Relaxed structures: SiO2

Films of SiO2 with (010) faces were cut to different thicknesses. Each has the bulk's composition, and bare surfaces. The in-plane lattice was held at the bulk's, and all atoms relaxed.

The (010) surface of SiO2 (Pna21), 7.0 Å film, relaxed in PBEsol:
12
Lattice="5.0398 0 0 0 5.0915 0 0 0 19.3911" pbc="T T F"
O 0.323 0.62 6.761
Si 4.997 1.922 7.453
O 3.529 2.574 7.594
O 0.965 2.836 8.327
Si 2.514 2.914 8.816
O 2.792 4.406 9.37
O 2.792 1.861 10.021
Si 2.514 0.369 10.575
O 0.965 0.291 11.064
O 3.529 0.029 11.797
Si 4.997 4.468 11.938
O 0.323 3.166 12.63
